Computed properties of RbNa2AsCl6 (R-3)

This crystal was modelled from RbLi2BiCl6 (R-3) by replacing Bi by As, then replacing Li by Na.

Method
We optimised the atoms and lattice with plane-wave HSE06 in VASP, keeping the symmetry. We then ran MS-B86bl (VASP) on the result. For comparison we relaxed it with r2SCAN (VASP) and the machine-learned potential SevenNet-l3i5+D3(BJ).

Computing times, on virtual CPUs of a shared Intel Xeon server
Method | k-points | One run
HSE06 (VASP) | 3×3×3 | 3.8 min on 12 CPUs
r2SCAN (VASP) | 5×5×5 | 4.6 min on 2 CPUs
MS-B86bl (VASP) | 5×5×5 | 9.2 min on 1 CPU
LAK (VASP) | 5×5×5 | 7.7 min on 2 CPUs
TPSSh (VASP) | 3×3×3 | 2.3 min on 16 CPUs
SevenNet-l3i5+D3(BJ) | n/a | under 1 s on 1 CPU
One run is the wall time to compute the 10-atom cell from scratch, at fixed geometry with those k-points, plus any analysis of its bands, orbitals and charges, which differs between methods. Semilocal runs correct the energies, forces and stresses of HSE06 (VASP) for a coarse k-mesh, and a single run's time leaves them out.

MS-B86bl is a meta-GGA “made simple”, meant for molecules on metals. MS-B86bl typically makes a semiconductor's gap 0.8 eV too narrow. The HSE06 k-mesh is coarse, which can put its gap about 0.05 eV off.

Properties
Property | Method and value
Band gap (eV) | HSE06 gives 4.64, r2SCAN gives 4.03, MS-B86bl gives 4.00
Formation energy (eV/atom) | HSE06 gives −1.446, r2SCAN gives −1.587, SevenNet-l3i5+D3(BJ) gives −1.520
Volume per atom (Å³) | HSE06 gives 31.43, r2SCAN gives 30.73, SevenNet-l3i5+D3(BJ) gives 30.10
Bulk modulus (GPa) | SevenNet-l3i5+D3(BJ) gives 14

In HSE06 the gap is direct.

Stability
At 0 K, SevenNet-l3i5+D3(BJ) finds no imaginary vibration in a supercell of 80 atoms.

Structure
data_RbNa2AsCl6
_symmetry_space_group_name_H-M 'R-3'
_symmetry_Int_Tables_number 148
_cell_length_a 6.837
_cell_length_b 6.837
_cell_length_c 23.286
_cell_angle_alpha 90
_cell_angle_beta 90
_cell_angle_gamma 120
loop_
_atom_site_label
_atom_site_fract_x
_atom_site_fract_y
_atom_site_fract_z
Na1 0 0 0.1757
Cl1 0.0426 0.3581 0.105
Rb1 0 0 0
As1 0 0 0.5

As has 6 Cl at 2.50 Å.